Ti4Nb4Zn (I4/mmm)

The starting structure is a calculated one from the Alexandria database (agm006050564).

Structure relaxed by r2SCAN in a DFT program. Also run on that structure: the hybrid HSE06. Relaxed separately: PBEsol and the machine-learned potential PET-MAD-S 1.6.

Computing times, on virtual CPUs of a shared Intel Xeon server
Method | k-points | One run
r2SCAN | 10×10×10 | 2 min on 2 CPUs
PBEsol | 10×10×10 | 54 s on 4 CPUs
r2SCAN+rVV10 | 10×10×10 | 78 s on 2 CPUs
HSE06 | 10×10×10 | 2.9 min on 16 CPUs
PET-MAD-S 1.6 | n/a | under 1 s on 1 CPU
One run is the wall time to compute the 9-atom cell from scratch, at fixed geometry with those k-points, plus any analysis of its bands, orbitals and charges, which differs between methods.

HSE06 tends to make a metal's bands too wide and its moments too large, so a GGA is often nearer to measurement. The density of states is a broadened average over interpolated bands, and can be 20% or more from the value at the Fermi level itself. The k-mesh alone can make changes of about 3% in the density of states, so its trend here is hardly resolved.

data_Ti4Nb4Zn
_symmetry_space_group_name_H-M 'I4/mmm'
_symmetry_Int_Tables_number 139
_cell_length_a 9.444
_cell_length_b 9.444
_cell_length_c 3.42
_cell_angle_alpha 90
_cell_angle_beta 90
_cell_angle_gamma 90
loop_
_atom_site_label
_atom_site_fract_x
_atom_site_fract_y
_atom_site_fract_z
Ti1 0.3361 0.3361 0
Zn1 0 0 0
Nb1 0 0.3298 0

Property | r2SCAN | HSE06 | PBEsol | PET-MAD-S 1.6
Formation energy (eV/atom) | −0.043 | n/a | −0.052 | −0.050
Volume per atom (Å³) | 16.95 | n/a | 16.46 | 17.15
Bulk modulus (GPa) | n/a | n/a | 145 | 122
Density of states at E_F (states/eV per atom) | 1.22 | 0.99 | 1.20 | n/a
Shear modulus (GPa) | n/a | n/a | 50 | 31
Debye temperature from elasticity (K) | n/a | n/a | 350 | 281
Highest phonon at Γ (cm⁻¹) | n/a | n/a | 249 | 232

It has no band gap in r2SCAN, and the states at the Fermi level are mainly Ti d and Nb d. It has none in HSE06 either.

At 0 K, PBEsol finds no imaginary vibration at the zone centre.